Relaxed structures: MgGeO3

In MgGeO3, every O atom was replaced by S or Se. Each began in the structure of MgGeO3, and the atoms and the lattice relaxed within its symmetry.

MgGeS3 (R-3), relaxed in LDA (GPAW):
{"group": "R-3", "cell": {"a": 6.129, "c": 16.911}, "sites": [["Ge", "6c", 0, 0, 0.1558], ["Mg", "6c", 0, 0, 0.3573], ["S", "18f", 0.0215, 0.3764, 0.4192]]}

MgGeSe3 (R-3), relaxed in LDA (GPAW):
{"group": "R-3", "cell": {"a": 6.494, "c": 17.743}, "sites": [["Ge", "6c", 0, 0, 0.1555], ["Mg", "6c", 0, 0, 0.3582], ["Se", "18f", 0.0206, 0.7105, 0.7509]]}
